Relaxed structures: ZrTiNbSb

In ZrTiNbSb, every Ti atom was replaced by V, Hf or Ta. Each began in the structure of ZrTiNbSb, and the atoms and the lattice relaxed within its symmetry.

ZrTiNbSb (I4/mmm), relaxed in SOGGA (VASP):
{"group": "I4/mmm", "cell": {"a": 5.002, "c": 12.084}, "sites": [["Nb", "4d", 0, 0.5, 0.25], ["Sb", "4c", 0, 0.5, 0], ["Ti", "4e", 0, 0, 0.3729], ["Zr", "4e", 0, 0, 0.128]]}

ZrTiNbSb (I4/mmm), relaxed in r2SCAN+D3(BJ)-ATM (our DFT code):
{"group": "I4/mmm", "cell": {"a": 5.048, "c": 12.197}, "sites": [["Nb", "4d", 0, 0.5, 0.25], ["Sb", "4c", 0, 0.5, 0], ["Ti", "4e", 0, 0, 0.3728], ["Zr", "4e", 0, 0, 0.1277]]}

ZrTiNbSb (I4/mmm), relaxed in HISS (our DFT code):
{"group": "I4/mmm", "cell": {"a": 5.031, "c": 12.213}, "sites": [["Nb", "4d", 0, 0.5, 0.25], ["Sb", "4c", 0, 0.5, 0], ["Ti", "4e", 0, 0, 0.3732], ["Zr", "4e", 0, 0, 0.127]]}

ZrVNbSb (I4/mmm), relaxed in PBEsol (our DFT code):
{"group": "I4/mmm", "cell": {"a": 4.942, "c": 11.97}, "sites": [["Nb", "4d", 0, 0.5, 0.25], ["Sb", "4c", 0, 0.5, 0], ["V", "4e", 0, 0, 0.3681], ["Zr", "4e", 0, 0, 0.1297]]}

ZrVNbSb (I4/mmm), relaxed in SOGGA (VASP):
{"group": "I4/mmm", "cell": {"a": 4.926, "c": 11.947}, "sites": [["Nb", "4d", 0, 0.5, 0.25], ["Sb", "4c", 0, 0.5, 0], ["V", "4e", 0, 0, 0.3687], ["Zr", "4e", 0, 0, 0.1297]]}

ZrVNbSb (I4/mmm), relaxed in r2SCAN+D3(BJ)-ATM (our DFT code):
{"group": "I4/mmm", "cell": {"a": 4.977, "c": 12.007}, "sites": [["Nb", "4d", 0, 0.5, 0.25], ["Sb", "4c", 0, 0.5, 0], ["V", "4e", 0, 0, 0.3689], ["Zr", "4e", 0, 0, 0.1299]]}

ZrVNbSb (I4/mmm), relaxed in HSE06 (our DFT code):
{"group": "I4/mmm", "cell": {"a": 4.978, "c": 11.948}, "sites": [["Nb", "4d", 0, 0.5, 0.25], ["Sb", "4c", 0, 0.5, 0], ["V", "4e", 0, 0, 0.369], ["Zr", "4e", 0, 0, 0.131]]}

ZrVNbSb (I4/mmm), relaxed in HISS (our DFT code):
{"group": "I4/mmm", "cell": {"a": 4.979, "c": 11.873}, "sites": [["Nb", "4d", 0, 0.5, 0.25], ["Sb", "4c", 0, 0.5, 0], ["V", "4e", 0, 0, 0.3702], ["Zr", "4e", 0, 0, 0.1321]]}

HfZrNbSb (I4/mmm), relaxed in PBEsol (our DFT code):
{"group": "I4/mmm", "cell": {"a": 5.114, "c": 12.383}, "sites": [["Hf", "4e", 0, 0, 0.3726], ["Nb", "4d", 0, 0.5, 0.25], ["Sb", "4c", 0, 0.5, 0], ["Zr", "4e", 0, 0, 0.1268]]}

HfZrNbSb (I4/mmm), relaxed in SOGGA (VASP):
{"group": "I4/mmm", "cell": {"a": 5.098, "c": 12.356}, "sites": [["Hf", "4e", 0, 0, 0.3727], ["Nb", "4d", 0, 0.5, 0.25], ["Sb", "4c", 0, 0.5, 0], ["Zr", "4e", 0, 0, 0.1266]]}

HfZrNbSb (I4/mmm), relaxed in r2SCAN+D3(BJ)-ATM (our DFT code):
{"group": "I4/mmm", "cell": {"a": 5.146, "c": 12.476}, "sites": [["Hf", "4e", 0, 0, 0.3728], ["Nb", "4d", 0, 0.5, 0.25], ["Sb", "4c", 0, 0.5, 0], ["Zr", "4e", 0, 0, 0.1265]]}

HfZrNbSb (I4/mmm), relaxed in HSE06 (our DFT code):
{"group": "I4/mmm", "cell": {"a": 5.144, "c": 12.535}, "sites": [["Hf", "4e", 0, 0, 0.3727], ["Nb", "4d", 0, 0.5, 0.25], ["Sb", "4c", 0, 0.5, 0], ["Zr", "4e", 0, 0, 0.1262]]}

HfZrNbSb (I4/mmm), relaxed in HISS (our DFT code):
{"group": "I4/mmm", "cell": {"a": 5.137, "c": 12.533}, "sites": [["Hf", "4e", 0, 0, 0.373], ["Nb", "4d", 0, 0.5, 0.25], ["Sb", "4c", 0, 0.5, 0], ["Zr", "4e", 0, 0, 0.1258]]}

ZrTaNbSb (I4/mmm), relaxed in PBEsol (our DFT code):
{"group": "I4/mmm", "cell": {"a": 5.043, "c": 12.16}, "sites": [["Nb", "4d", 0, 0.5, 0.25], ["Sb", "4c", 0, 0.5, 0], ["Ta", "4e", 0, 0, 0.3712], ["Zr", "4e", 0, 0, 0.128]]}

ZrTaNbSb (I4/mmm), relaxed in SOGGA (VASP):
{"group": "I4/mmm", "cell": {"a": 5.027, "c": 12.143}, "sites": [["Nb", "4d", 0, 0.5, 0.25], ["Sb", "4c", 0, 0.5, 0], ["Ta", "4e", 0, 0, 0.3714], ["Zr", "4e", 0, 0, 0.128]]}

ZrTaNbSb (I4/mmm), relaxed in r2SCAN+D3(BJ)-ATM (our DFT code):
{"group": "I4/mmm", "cell": {"a": 5.076, "c": 12.201}, "sites": [["Nb", "4d", 0, 0.5, 0.25], ["Sb", "4c", 0, 0.5, 0], ["Ta", "4e", 0, 0, 0.3718], ["Zr", "4e", 0, 0, 0.128]]}

ZrTaNbSb (I4/mmm), relaxed in HSE06 (our DFT code):
{"group": "I4/mmm", "cell": {"a": 5.079, "c": 12.192}, "sites": [["Nb", "4d", 0, 0.5, 0.25], ["Sb", "4c", 0, 0.5, 0], ["Ta", "4e", 0, 0, 0.372], ["Zr", "4e", 0, 0, 0.128]]}

ZrTaNbSb (I4/mmm), relaxed in HISS (our DFT code):
{"group": "I4/mmm", "cell": {"a": 5.075, "c": 12.159}, "sites": [["Nb", "4d", 0, 0.5, 0.25], ["Sb", "4c", 0, 0.5, 0], ["Ta", "4e", 0, 0, 0.3727], ["Zr", "4e", 0, 0, 0.1279]]}

HfZrNbSb (I4/mmm), held on the lattice of ZrTiNbSb, relaxed in r2SCAN (our DFT code):
{"group": "I4/mmm", "cell": {"a": 5.067, "c": 12.254}, "sites": [["Hf", "4e", 0, 0, 0.3733], ["Nb", "4d", 0, 0.5, 0.25], ["Sb", "4c", 0, 0.5, 0], ["Zr", "4e", 0, 0, 0.1264]]}

HfZrNbSb (I4/mmm), held on the lattice of ZrTiNbSb, relaxed in PBEsol (our DFT code):
{"group": "I4/mmm", "cell": {"a": 5.018, "c": 12.1}, "sites": [["Hf", "4e", 0, 0, 0.3731], ["Nb", "4d", 0, 0.5, 0.25], ["Sb", "4c", 0, 0.5, 0], ["Zr", "4e", 0, 0, 0.1266]]}

HfZrNbSb (I4/mmm), held on the lattice of ZrTiNbSb, relaxed in SOGGA (VASP):
{"group": "I4/mmm", "cell": {"a": 5.002, "c": 12.082}, "sites": [["Hf", "4e", 0, 0, 0.3731], ["Nb", "4d", 0, 0.5, 0.25], ["Sb", "4c", 0, 0.5, 0], ["Zr", "4e", 0, 0, 0.1266]]}

HfZrNbSb (I4/mmm), held on the lattice of ZrTiNbSb, relaxed in r2SCAN+D3(BJ)-ATM (our DFT code):
{"group": "I4/mmm", "cell": {"a": 5.048, "c": 12.197}, "sites": [["Hf", "4e", 0, 0, 0.3734], ["Nb", "4d", 0, 0.5, 0.25], ["Sb", "4c", 0, 0.5, 0], ["Zr", "4e", 0, 0, 0.1263]]}

HfZrNbSb (I4/mmm), held on the lattice of ZrTiNbSb, relaxed in HSE06 (our DFT code):
{"group": "I4/mmm", "cell": {"a": 5.04, "c": 12.225}, "sites": [["Hf", "4e", 0, 0, 0.3733], ["Nb", "4d", 0, 0.5, 0.25], ["Sb", "4c", 0, 0.5, 0], ["Zr", "4e", 0, 0, 0.1259]]}

HfZrNbSb (I4/mmm), held on the lattice of ZrTiNbSb, relaxed in HISS (our DFT code):
{"group": "I4/mmm", "cell": {"a": 5.032, "c": 12.209}, "sites": [["Hf", "4e", 0, 0, 0.3736], ["Nb", "4d", 0, 0.5, 0.25], ["Sb", "4c", 0, 0.5, 0], ["Zr", "4e", 0, 0, 0.1255]]}
